Relaxed structures: CsTlTeSe2

Films of CsTlTeSe2 were cut with (001) or (010) faces. Each has the bulk's composition, and bare surfaces. Indices refer to the conventional cell of the ordered crystal (C2/m). The in-plane lattice was held at the bulk's, and all atoms relaxed.

The (001) surface of CsTlTeSe2 (C2/m), 9.0 Å film, relaxed in r2SCAN:
10
Lattice="5.4224 0 0 -2.7112 7.436 0 0 0 21.6322" pbc="T T F"
Tl 2.711 2.242 6.493
Se 0 0.749 7.403
Cs 0 6.124 9.01
Se 2.711 2.955 9.364
Te 0 2.226 9.52
Te 2.711 5.21 12.112
Se 0 4.482 12.269
Cs 2.711 1.312 12.622
Se 2.711 6.688 14.229
Tl 0 5.195 15.139

The (001) surface of CsTlTeSe2 (C2/m), 9.0 Å film, relaxed in PBEsol:
10
Lattice="5.3696 0 0 -2.6848 7.2213 0 0 0 21.6322" pbc="T T F"
Tl 2.685 2.212 6.593
Se 0 0.785 7.47
Cs 0 6.003 9.01
Se 2.685 2.95 9.457
Te 0 2.225 9.644
Te 2.685 4.997 11.988
Se 0 4.272 12.175
Cs 2.685 1.219 12.622
Se 2.685 6.437 14.162
Tl 0 5.01 15.039
